Relaxed structures: GaAl4As5

A uniaxial stress strained GaAl4As5 along [001]. Positive strain is tensile. The atoms and the rest of the lattice relaxed, so that the only stress is the imposed one.

GaAl4As5 (Imm2), relaxed in LDA (VASP):
{"group": "Imm2", "cell": {"a": 3.991, "b": 19.939, "c": 5.634}, "sites": [["Al", "4d", 0, 0.1997, 0.9995], ["Al", "4d", 0, 0.4002, 0.0001], ["As", "2b", 0, 0.5, 0.2516], ["As", "4d", 0, 0.0996, 0.2501], ["As", "4d", 0, 0.2999, 0.2494], ["Ga", "2a", 0, 0, 0.0003]]}

GaAl4As5 (Imm2), relaxed in PBE+D3(BJ) (GPAW):
{"group": "Imm2", "cell": {"a": 4.02, "b": 20.077, "c": 5.673}, "sites": [["Al", "4d", 0, 0.2001, 0.9997], ["Al", "4d", 0, 0.3997, 0.9999], ["As", "2b", 0, 0.5, 0.2473], ["As", "4d", 0, 0.1006, 0.2512], ["As", "4d", 0, 0.2999, 0.2505], ["Ga", "2a", 0, 0, 0.0001]]}

GaAl4As5 (Imm2), -0.5% uniaxial strain along [001], relaxed in LDA (VASP):
{"group": "Imm2", "cell": {"a": 3.998, "b": 19.972, "c": 5.605}, "sites": [["Al", "4d", 0, 0.1997, 0.9995], ["Al", "4d", 0, 0.4002, 0.0001], ["As", "2b", 0, 0.5, 0.2515], ["As", "4d", 0, 0.0996, 0.2501], ["As", "4d", 0, 0.2999, 0.2494], ["Ga", "2a", 0, 0, 0.0002]]}

GaAl4As5 (Imm2), -0.5% uniaxial strain along [001], relaxed in PBE (CP2K):
{"group": "Imm2", "cell": {"a": 4.075, "b": 20.359, "c": 5.715}, "sites": [["Al", "4d", 0, 0.2001, 0.9996], ["Al", "4d", 0, 0.3999, 0], ["As", "2b", 0, 0.5, 0.2478], ["As", "4d", 0, 0.1005, 0.2512], ["As", "4d", 0, 0.2999, 0.2502], ["Ga", "2a", 0, 0, 0.0004]]}

GaAl4As5 (Imm2), +0.5% uniaxial strain along [001], relaxed in LDA (VASP):
{"group": "Imm2", "cell": {"a": 3.985, "b": 19.905, "c": 5.662}, "sites": [["Al", "4d", 0, 0.1997, 0.9995], ["Al", "4d", 0, 0.4002, 0], ["As", "2b", 0, 0.5, 0.2516], ["As", "4d", 0, 0.0997, 0.25], ["As", "4d", 0, 0.2999, 0.2495], ["Ga", "2a", 0, 0, 0.0003]]}

GaAl4As5 (Imm2), +0.5% uniaxial strain along [001], relaxed in PBE (CP2K):
{"group": "Imm2", "cell": {"a": 4.062, "b": 20.297, "c": 5.773}, "sites": [["Al", "4d", 0, 0.2001, 0.9994], ["Al", "4d", 0, 0.3999, 0], ["As", "2b", 0, 0.5, 0.2481], ["As", "4d", 0, 0.1005, 0.2511], ["As", "4d", 0, 0.2999, 0.25], ["Ga", "2a", 0, 0, 0.0008]]}

GaAl4As5 (Imm2), +1% uniaxial strain along [001], relaxed in LDA (VASP):
{"group": "Imm2", "cell": {"a": 3.978, "b": 19.873, "c": 5.69}, "sites": [["Al", "4d", 0, 0.1998, 0.9995], ["Al", "4d", 0, 0.4002, 0], ["As", "2b", 0, 0.5, 0.2517], ["As", "4d", 0, 0.0997, 0.25], ["As", "4d", 0, 0.2999, 0.2495], ["Ga", "2a", 0, 0, 0.0003]]}

GaAl4As5 (Imm2), +1% uniaxial strain along [001], relaxed in PBE+D3(BJ) (GPAW):
{"group": "Imm2", "cell": {"a": 4.006, "b": 20.011, "c": 5.73}, "sites": [["Al", "4d", 0, 0.2001, 0.9997], ["Al", "4d", 0, 0.3998, 0.9999], ["As", "2b", 0, 0.5, 0.2474], ["As", "4d", 0, 0.1006, 0.2511], ["As", "4d", 0, 0.2999, 0.2505], ["Ga", "2a", 0, 0, 0.0002]]}

GaAl4As5 (Imm2), +1% uniaxial strain along [001], relaxed in PBE (CP2K):
{"group": "Imm2", "cell": {"a": 4.056, "b": 20.266, "c": 5.801}, "sites": [["Al", "4d", 0, 0.2001, 0.9993], ["Al", "4d", 0, 0.3999, 0], ["As", "2b", 0, 0.5, 0.2482], ["As", "4d", 0, 0.1006, 0.2511], ["As", "4d", 0, 0.2999, 0.25], ["Ga", "2a", 0, 0, 0.001]]}

GaAl4As5 (Imm2), +1% uniaxial strain along [001], other dimensions held, relaxed in LDA (VASP):
{"group": "Imm2", "cell": {"a": 3.991, "b": 19.939, "c": 5.69}, "sites": [["Al", "4d", 0, 0.1998, 0.0005], ["Al", "4d", 0, 0.4002, 0], ["As", "2b", 0, 0.5, 0.7484], ["As", "4d", 0, 0.0997, 0.75], ["As", "4d", 0, 0.2999, 0.7505], ["Ga", "2a", 0, 0, 0.9997]]}

GaAl4As5 (Imm2), +1% uniaxial strain along [001], other dimensions held, relaxed in PBE (CP2K):
{"group": "Imm2", "cell": {"a": 4.069, "b": 20.327, "c": 5.801}, "sites": [["Al", "4d", 0, 0.2001, 0.9993], ["Al", "4d", 0, 0.3999, 0], ["As", "2b", 0, 0.5, 0.2481], ["As", "4d", 0, 0.1006, 0.2511], ["As", "4d", 0, 0.2999, 0.25], ["Ga", "2a", 0, 0, 0.0009]]}
